Relaxed structures: Zr2O

Films of Zr2O with (001) faces were cut to different thicknesses. Each has the bulk's composition, and bare surfaces. The in-plane lattice was held at the bulk's, and all atoms relaxed.

The (001) surface of Zr2O (P42/mnm), 4.9 Å film, relaxed in r2SCAN:
9
Lattice="5.4045 0 0 0 5.4045 0 0 0 16.2529" pbc="T T F"
O 0 0 6.551
Zr 1.46 1.46 6.636
Zr 3.944 3.944 6.636
Zr 4.251 1.153 8.126
O 2.702 2.702 8.126
Zr 1.153 4.251 8.126
Zr 1.46 1.46 9.617
Zr 3.944 3.944 9.617
O 0 0 9.702

The (001) surface of Zr2O (P42/mnm), 4.9 Å film, relaxed in PBEsol:
9
Lattice="5.3629 0 0 0 5.3629 0 0 0 16.2529" pbc="T T F"
O 0 0 6.527
Zr 1.456 1.456 6.662
Zr 3.907 3.907 6.662
Zr 4.223 1.14 8.126
O 2.681 2.681 8.126
Zr 1.14 4.223 8.126
Zr 1.456 1.456 9.591
Zr 3.907 3.907 9.591
O 0 0 9.726

The (001) surface of Zr2O (P42/mnm), 4.9 Å film, relaxed in r2SCAN+D3(BJ)-ATM:
9
Lattice="5.3903 0 0 0 5.3903 0 0 0 16.2529" pbc="T T F"
O 0 0 6.547
Zr 1.459 1.459 6.635
Zr 3.931 3.931 6.635
Zr 4.241 1.149 8.126
O 2.695 2.695 8.126
Zr 1.149 4.241 8.126
Zr 1.459 1.459 9.618
Zr 3.931 3.931 9.618
O 0 0 9.706

The (001) surface of Zr2O (P42/mnm), 6.5 Å film, relaxed in r2SCAN:
12
Lattice="5.4045 0 0 0 5.4045 0 0 0 17.8793" pbc="T T F"
O 0 0 6.479
Zr 1.45 1.45 6.602
Zr 3.954 3.954 6.602
O 2.702 2.702 7.942
Zr 4.266 1.138 8.118
Zr 1.138 4.266 8.118
Zr 1.564 1.564 9.761
Zr 3.841 3.841 9.761
O 0 0 9.938
Zr 4.152 1.252 11.277
Zr 1.252 4.152 11.277
O 2.702 2.702 11.4

The (001) surface of Zr2O (P42/mnm), 6.5 Å film, relaxed in PBEsol:
12
Lattice="5.3629 0 0 0 5.3629 0 0 0 17.8793" pbc="T T F"
O 0 0 6.487
Zr 1.446 1.446 6.633
Zr 3.916 3.916 6.633
O 2.681 2.681 7.984
Zr 4.234 1.129 8.129
Zr 1.129 4.234 8.129
Zr 1.553 1.553 9.75
Zr 3.81 3.81 9.75
O 0 0 9.895
Zr 4.128 1.235 11.246
Zr 1.235 4.128 11.246
O 2.681 2.681 11.392

The (001) surface of Zr2O (P42/mnm), 6.5 Å film, relaxed in r2SCAN+D3(BJ)-ATM:
12
Lattice="5.3903 0 0 0 5.3903 0 0 0 17.8793" pbc="T T F"
O 0 0 6.478
Zr 1.448 1.448 6.602
Zr 3.942 3.942 6.602
O 2.695 2.695 7.947
Zr 4.255 1.135 8.119
Zr 1.135 4.255 8.119
Zr 1.56 1.56 9.76
Zr 3.83 3.83 9.76
O 0 0 9.932
Zr 4.144 1.247 11.277
Zr 1.247 4.144 11.277
O 2.695 2.695 11.402

The (001) surface of Zr2O (P42/mnm), 8.1 Å film, relaxed in r2SCAN:
15
Lattice="5.4045 0 0 0 5.4045 0 0 0 19.5057" pbc="T T F"
O 0 0 6.497
Zr 1.464 1.464 6.595
Zr 3.94 3.94 6.595
O 2.702 2.702 7.964
Zr 4.264 1.14 8.095
Zr 1.14 4.264 8.095
O 0 0 9.753
Zr 1.566 1.566 9.753
Zr 3.838 3.838 9.753
Zr 4.264 1.14 11.41
Zr 1.14 4.264 11.41
O 2.702 2.702 11.542
Zr 1.464 1.464 12.91
Zr 3.94 3.94 12.91
O 0 0 13.009

The (001) surface of Zr2O (P42/mnm), 8.1 Å film, relaxed in PBEsol:
15
Lattice="5.3629 0 0 0 5.3629 0 0 0 19.5057" pbc="T T F"
O 0 0 6.508
Zr 1.458 1.458 6.641
Zr 3.905 3.905 6.641
O 2.681 2.681 8.016
Zr 4.23 1.133 8.113
Zr 1.133 4.23 8.113
O 0 0 9.753
Zr 1.554 1.554 9.753
Zr 3.809 3.809 9.753
Zr 4.23 1.133 11.392
Zr 1.133 4.23 11.392
O 2.681 2.681 11.49
Zr 1.458 1.458 12.865
Zr 3.905 3.905 12.865
O 0 0 12.997

The (001) surface of Zr2O (P42/mnm), 8.1 Å film, relaxed in r2SCAN+D3(BJ)-ATM:
15
Lattice="5.3903 0 0 0 5.3903 0 0 0 19.5057" pbc="T T F"
O 0 0 6.496
Zr 1.463 1.463 6.598
Zr 3.928 3.928 6.598
O 2.695 2.695 7.972
Zr 4.254 1.136 8.099
Zr 1.136 4.254 8.099
O 0 0 9.753
Zr 1.563 1.563 9.753
Zr 3.827 3.827 9.753
Zr 4.254 1.136 11.407
Zr 1.136 4.254 11.407
O 2.695 2.695 11.534
Zr 1.463 1.463 12.908
Zr 3.928 3.928 12.908
O 0 0 13.01

The (001) surface of Zr2O (P42/mnm), 9.8 Å film, relaxed in r2SCAN:
18
Lattice="5.4045 0 0 0 5.4045 0 0 0 21.1321" pbc="T T F"
O 0 0 6.498
Zr 1.462 1.462 6.591
Zr 3.943 3.943 6.591
O 2.702 2.702 7.959
Zr 4.265 1.14 8.09
Zr 1.14 4.265 8.09
O 0 0 9.739
Zr 1.561 1.561 9.736
Zr 3.843 3.843 9.736
Zr 4.264 1.141 11.396
O 2.702 2.702 11.394
Zr 1.141 4.264 11.396
Zr 1.563 1.563 13.042
Zr 3.842 3.842 13.042
O 0 0 13.173
Zr 4.164 1.241 14.541
Zr 1.241 4.164 14.541
O 2.702 2.702 14.634

The (001) surface of Zr2O (P42/mnm), 9.8 Å film, relaxed in PBEsol:
18
Lattice="5.3629 0 0 0 5.3629 0 0 0 21.1321" pbc="T T F"
O 0 0 6.513
Zr 1.455 1.455 6.64
Zr 3.908 3.908 6.64
O 2.681 2.681 8.01
Zr 4.233 1.13 8.119
Zr 1.13 4.233 8.119
O 0 0 9.749
Zr 1.551 1.551 9.743
Zr 3.812 3.812 9.743
Zr 4.233 1.13 11.389
O 2.681 2.681 11.383
Zr 1.13 4.233 11.389
Zr 1.551 1.551 13.013
Zr 3.812 3.812 13.013
O 0 0 13.122
Zr 4.136 1.227 14.492
Zr 1.227 4.136 14.492
O 2.681 2.681 14.619

The (001) surface of Zr2O (P42/mnm), 9.8 Å film, relaxed in r2SCAN+D3(BJ)-ATM:
18
Lattice="5.3903 0 0 0 5.3903 0 0 0 21.1321" pbc="T T F"
O 0 0 6.5
Zr 1.46 1.46 6.595
Zr 3.93 3.93 6.595
O 2.695 2.695 7.969
Zr 4.254 1.136 8.095
Zr 1.136 4.254 8.095
O 0 0 9.741
Zr 1.558 1.558 9.738
Zr 3.832 3.832 9.738
Zr 4.253 1.137 11.394
O 2.695 2.695 11.391
Zr 1.137 4.253 11.394
Zr 1.559 1.559 13.037
Zr 3.831 3.831 13.037
O 0 0 13.164
Zr 4.155 1.235 14.537
Zr 1.235 4.155 14.537
O 2.695 2.695 14.633
